Magnetic moments of Ba4MgCr5O15 (P2/m)

The starting structure is that of Sr4CaFe5O15 (P2/m), with Fe replaced by Cr, Sr replaced by Ba, and Ca replaced by Mg.

VASP relaxed the atoms and the lattice in PBE+U, with PBE PAW potentials (O, Mg, Cr_pv, Ba_sv_GW), a 520 eV cutoff, Gaussian smearing of 0.05 eV, U = 3.7 eV on Cr d and 3×6×3 k-points along the computed cell's own vectors. r2SCAN was run once at that geometry, with no U, from the same starting spins. Its potential for Cr has the 3p shell in the core. The spins are collinear and spin–orbit coupling is left out, so no moment has an orbital part. An atom's moment is the part within a sphere round it, so the atoms' moments needn't add up to the cell's. In a test, such moments on V to Ni lay typically 0.2 to 0.4 μB from measured ordered moments. In a test, a search of spin orders like the one below ended with antiparallel spins for three in four known antiferromagnets, and with parallel ones for seven in eight ferromagnets.

Computing times, on virtual CPUs of a shared Intel Xeon server
Method | k-points | Work | Runs | Total CPU time
PBE+U (VASP) | 3×6×3 | 1 cell of 25 atoms, relaxed | 23 | 42 h
r2SCAN (VASP) | 3×6×3 | 1 cell of 25 atoms, fixed geometry | 1 | 95 min
A total includes any relaxation, mostly from another method's geometry, and further runs for band edges, spin states, other properties or references, whose cells and meshes can differ.

A machine-learned potential finds that the relaxed structure, once disturbed, distorts and gains about 33 meV per atom or more. In a metal, r2SCAN tends to overstate moments. The PBE+U formation energy is against the pure elements, each relaxed by the same method but with no U on Cr. It includes the fitted corrections of Wang et al. (2021) that the Materials Project uses: −0.687 eV for each O and −1.999 eV for each Cr. In a test on known compounds, such values lay typically 0.05 eV per atom from measured enthalpies, and over 0.18 in one case of ten. It doesn't show whether the crystal is stable against other compounds.

Property | Method and value
Net spin moment of the 25-atom cell | PBE+U gives 10.00 μB, r2SCAN gives 10.00 μB
Formation energy | PBE+U gives −2.416 eV/atom
Volume | PBE+U gives 12.21 Å³ per atom

In PBE+U the state given has parallel spins, and no gap or one of under 0.1 eV. Its spins started with sizes of 4 μB on Cr. The crystal was first relaxed from a start with parallel spins, and two other patterns of signs were then tried at that geometry. The first state is the one given. The nearest other had antiparallel spins that don't cancel, with a net moment of 6.10 μB for this cell, and lay within 1 meV per atom of Cr of it, above or below. So small a difference leaves the true order open. The relaxation kept the symmetry of the atoms and their starting spins. Any distortions of under 0.02 Å were then averaged out.

The crystal is monoclinic, P2/m (No. 10), with a = 8.780 Å, b = 3.901 Å, c = 8.919 Å, β = 92.3°. These and the sites are of the conventional cell, and the computed one has 25 atoms.

Element | Site | Position | Spin moment in PBE+U (μB) | Spin moment in r2SCAN (μB)
O | 1a | 0, 0, 0 | −0.04 | 0.00
O | 1e | 1/2, 1/2, 0 | −0.03 | 0.00
O | 1f | 0, 1/2, 1/2 | −0.09 | −0.04
O | 2m | 0.2061, 0, 0.6008 | −0.10 | −0.08
O | 2m | 0.4145, 0, 0.2345 | −0.09 | −0.06
O | 2n | 0.0925, 1/2, 0.8102 | −0.08 | −0.06
O | 2n | 0.2087, 1/2, 0.1192 | −0.07 | −0.04
O | 2n | 0.3437, 1/2, 0.4287 | −0.03 | 0.00
O | 2n | 0.6165, 1/2, 0.2772 | −0.13 | −0.13
Mg | 1g | 1/2, 0, 1/2 | 0.01 | 0.01
Cr | 1b | 0, 1/2, 0 | 2.13 | 2.00
Cr | 2n | 0.2087, 1/2, 0.6017 | 2.26 | 2.15
Cr | 2n | 0.4093, 1/2, 0.2124 | 2.21 | 2.13
Ba | 2m | 0.7006, 0, 0.0899 | −0.01 | −0.01
Ba | 2m | 0.1046, 0, 0.3046 | −0.01 | −0.01